Relaxed structures: Ru

In pure Ru, every Ru atom was replaced by Rh or Pt. Each began in the structure of Ru, and the atoms and the lattice relaxed within its symmetry.

Ru (P63/mmc), relaxed in rMS-RPBEl (VASP):
{"group": "P6_3/mmc", "cell": {"a": 2.7, "c": 4.267}, "sites": [["Ru", "2c", "1/3", "2/3", 0.25]]}

Rh (P63/mmc), relaxed in rMS-RPBEl (VASP):
{"group": "P6_3/mmc", "cell": {"a": 2.703, "c": 4.344}, "sites": [["Rh", "2c", "1/3", "2/3", 0.25]]}

Pt (P63/mmc), relaxed in LDA (VASP):
{"group": "P6_3/mmc", "cell": {"a": 2.715, "c": 4.683}, "sites": [["Pt", "2c", "1/3", "2/3", 0.25]]}
